Relaxed structures: SrCa8Mg4

The amount of Ba in SrCa8Mg4 was varied, by putting it in place of one Ca atom (12-fold site) in cells of 26 and 13 atoms. In each cell the atoms and the lattice relaxed.

SrCa8Mg4 (I4/mmm), relaxed in PBEsol:
{"group": "I4/mmm", "cell": {"a": 11.799, "c": 6.696}, "sites": [["Ca", "8i", 0, 0.3454, 0], ["Ca", "8j", 0, 0.2157, 0.5], ["Mg", "8f", 0.25, 0.25, 0.25], ["Sr", "2a", 0, 0, 0]]}

SrCa8Mg4 (I4/mmm), relaxed in HSE06:
{"group": "I4/mmm", "cell": {"a": 12.036, "c": 6.847}, "sites": [["Ca", "8i", 0, 0.3442, 0], ["Ca", "8j", 0, 0.2158, 0.5], ["Mg", "8f", 0.25, 0.25, 0.25], ["Sr", "2a", 0, 0, 0]]}

Ba substituting for Ca (12-fold site) in SrCa8Mg4 (I4/mmm), 6.25% Ba, relaxed in r2SCAN:
26
Lattice="-6.0297 6.0776 3.4017 6.0297 6.0776 3.4017 -6.0297 6.0507 -10.155" pbc="T T T"
Ca -3.4 6.057 -6.766
Ca -6.011 8.661 -6.76
Sr -11.975 12.131 -6.694
Ca -4.166 12.102 -6.685
Mg -3.038 3.144 -5.07
Mg -9.026 9.089 -5.06
Mg -2.996 9.103 -5.07
Mg -9.067 15.048 -5.06
Mg -3.015 15.145 -5.057
Sr -5.945 6.062 -3.436
Ca 0.018 9.531 -3.37
Ca -6.017 10.257 -3.383
Ca -2.565 12.135 -3.364
Ca -1.844 6.113 -3.349
Ca -6.017 14.013 -3.346
Mg -3.052 3.136 -1.688
Mg -3.015 9.125 -1.671
Ca -0.086 4.176 0.011
Ca -3.549 6.071 0.012
Ca -0.086 7.966 0.014
Ca -6.025 8.802 0.016
Ca -4.166 12.168 -0.044
Mg -3.052 9.006 1.713
Ca -1.844 6.029 3.374
Ca 0.004 9.418 3.411
Ba -2.568 12.148 3.414

Ba substituting for Ca (12-fold site) in SrCa8Mg4 (I4/mmm), 6.25% Ba, relaxed in PBEsol:
26
Lattice="-5.9427 5.9882 3.3413 5.9427 5.9882 3.3413 -5.9427 5.9693 -9.9883" pbc="T T T"
Ca -3.364 5.974 -6.656
Ca -5.931 8.543 -6.649
Ca -4.12 11.936 -6.59
Sr -11.816 11.96 -6.594
Mg -2.99 3.082 -4.994
Mg -8.901 8.963 -4.982
Mg -2.959 8.974 -4.989
Mg -8.933 14.854 -4.976
Mg -2.971 14.935 -4.978
Sr -5.874 5.976 -3.376
Ca -1.811 6.017 -3.301
Ca 0.012 9.393 -3.321
Ca -5.934 10.128 -3.332
Ca -2.534 11.962 -3.315
Ca -5.934 13.796 -3.298
Mg -2.997 3.076 -1.658
Mg -2.971 8.989 -1.652
Ca -0.068 4.137 0.01
Ca -3.484 5.983 0.009
Ca -0.068 7.83 0.007
Ca -5.937 8.66 0.008
Ca -4.12 11.989 -0.039
Mg -2.997 8.891 1.676
Ca -1.811 5.95 3.319
Ca 0.006 9.295 3.351
Ba -2.521 11.972 3.35

Ba substituting for Ca (12-fold site) in SrCa8Mg4 (I4/mmm), 6.25% Ba, relaxed in HSE06:
26
Lattice="-6.0765 6.1254 3.4157 6.0765 6.1254 3.4157 -6.0765 6.0965 -10.1938" pbc="T T T"
Ca -3.429 6.104 -6.791
Ca -6.055 8.727 -6.785
Sr -12.084 12.225 -6.72
Ca -4.213 12.191 -6.701
Mg -3.053 3.16 -5.091
Mg -9.093 9.157 -5.077
Mg -3.016 9.176 -5.09
Mg -9.13 15.173 -5.076
Mg -3.033 15.258 -5.079
Sr -6.008 6.108 -3.448
Ca -1.861 6.16 -3.361
Ca 0.022 9.606 -3.382
Ca -6.062 10.344 -3.398
Ca -2.58 12.229 -3.376
Ca -6.062 14.114 -3.353
Mg -3.065 3.15 -1.693
Mg -3.033 9.201 -1.672
Ca -4.213 12.268 -0.05
Ca -0.089 4.218 0.015
Ca -3.58 6.118 0.013
Ca -0.089 8.018 0.012
Ca -6.063 8.879 0.019
Mg -3.065 9.086 1.719
Ca -1.861 6.076 3.387
Ca 0.014 9.483 3.424
Ba -2.598 12.244 3.429

Ba substituting for Ca (12-fold site) in SrCa8Mg4 (I4/mmm), 12.5% Ba, relaxed in r2SCAN:
13
Lattice="0 0 6.8613 6.0257 -6.1029 3.4306 6.0257 6.1029 -3.4306" pbc="T T T"
Sr 0.172 0 0
Ca 4.203 0 0
Ca 7.914 0 0
Ca 6.049 3.37 0
Mg 2.988 -2.95 1.716
Mg 2.988 2.95 1.716
Ca 5.949 -1.922 3.431
Ca 2.524 0 3.431
Ba 9.498 0 3.431
Ca 5.949 1.922 3.431
Mg 2.988 -2.95 5.146
Mg 2.988 2.95 5.146
Ca 6.049 -3.37 6.861

Ba substituting for Ca (12-fold site) in SrCa8Mg4 (I4/mmm), 12.5% Ba, relaxed in PBEsol:
13
Lattice="0 0 6.7417 5.932 -6.0127 3.3709 5.932 6.0127 -3.3709" pbc="T T T"
Sr 0.145 0 0
Ca 4.137 0 0
Ca 7.771 0 0
Ca 5.949 3.33 0
Mg 2.945 -2.919 1.687
Mg 2.945 2.919 1.687
Ca 5.871 -1.867 3.371
Ca 2.487 0 3.371
Ba 9.357 0 3.371
Ca 5.871 1.867 3.371
Mg 2.945 -2.919 5.055
Mg 2.945 2.919 5.055
Ca 5.949 -3.33 6.742

Ba substituting for Ca (12-fold site) in SrCa8Mg4 (I4/mmm), 12.5% Ba, relaxed in HSE06:
13
Lattice="0 0 6.8977 6.0724 -6.1492 3.4489 6.0724 6.1492 -3.4489" pbc="T T T"
Sr 0.14 0 0
Ca 4.219 0 0
Ca 7.951 0 0
Ca 6.107 3.389 0
Mg 3.025 -2.984 1.73
Mg 3.025 2.984 1.73
Ca 5.996 -1.925 3.449
Ca 2.539 0 3.449
Ba 9.567 0 3.449
Ca 5.996 1.925 3.449
Mg 3.025 -2.984 5.167
Mg 3.025 2.984 5.167
Ca 6.107 -3.389 6.898
